Crystal record: Ta4Cr3Mn5 (P-6m2)

The starting structure is that of NbMn2 (P-6m2), with the Mn on one of its sites replaced by Cr, and Nb replaced by Ta.

VASP relaxed the atoms and the lattice in PBE, with PBE PAW potentials (Cr_pv, Mn_pv, Ta_pv), a 520 eV cutoff, Gaussian smearing of 0.1 eV and 6×6×3 k-points along the computed cell's own vectors. The spins are collinear and spin–orbit coupling is left out, so no moment has an orbital part. An atom's moment is the part within a sphere round it, so the atoms' moments needn't add up to the cell's. In a test, such moments on V to Ni lay typically 0.2 to 0.4 μB from measured ordered moments. In a test, a search of spin orders like the one below ended with antiparallel spins for three in four known antiferromagnets, and with parallel ones for seven in eight ferromagnets.

Computing times, on virtual CPUs of a shared Intel Xeon server
Method | k-points | Work | Runs | Total CPU time
PBE (VASP) | 6×6×3 | 1 cell of 12 atoms, relaxed | 8 | 25 h
A total includes any relaxation, mostly from another method's geometry, and further runs for band edges, spin states, other properties or references, whose cells and meshes can differ.

The PBE formation energy is against the pure elements, each relaxed by the same method, and has no fitted corrections. In a test on known compounds, such values lay typically 0.05 eV per atom from measured enthalpies, and over 0.18 in one case of ten. It doesn't show whether the crystal is stable against other compounds.

The crystal is hexagonal (P-6m2). Its 12-atom cell in fractional coordinates:
a, b, c = 4.837, 4.837, 7.979 Å; α, β, γ = 90°, 90°, 120°
Cr 0.4969 0.5031 0
Cr 0.0063 0.5031 0
Cr 0.4969 0.9937 0
Mn 0.8371 0.6742 0.5
Mn 0.3258 0.1629 0.5
Mn 0.6667 0.3333 0.7444
Mn 0.6667 0.3333 0.2556
Mn 0.8371 0.1629 0.5
Ta 0 0 0.1903
Ta 0.3333 0.6667 0.6862
Ta 0.3333 0.6667 0.3137
Ta 0 0 0.8097

Spin moments in μB, in the same order of atoms:
PBE: 0.10 0.10 0.10 1.05 1.05 0.71 0.71 1.05 −0.03 −0.06 −0.06 −0.03

Net spin moment of the 12-atom cell: PBE gives 4.68 μB
Formation energy: PBE gives −0.174 eV/atom
Volume: PBE gives 13.47 Å³ per atom

In PBE the state given has parallel spins, and no gap or one of under 0.1 eV. Its spins started with sizes of 3 μB on Cr and 4 μB on Mn. The crystal was first relaxed from a start with parallel spins, and two other patterns of signs were then tried at that geometry. The first state is the one given. The nearest other had antiparallel spins that cancel, and lay within 1 meV per atom of Mn of it, above or below. So small a difference leaves the true order open. The relaxation kept the symmetry of the atoms and their starting spins. Any distortions of under 0.02 Å were then averaged out.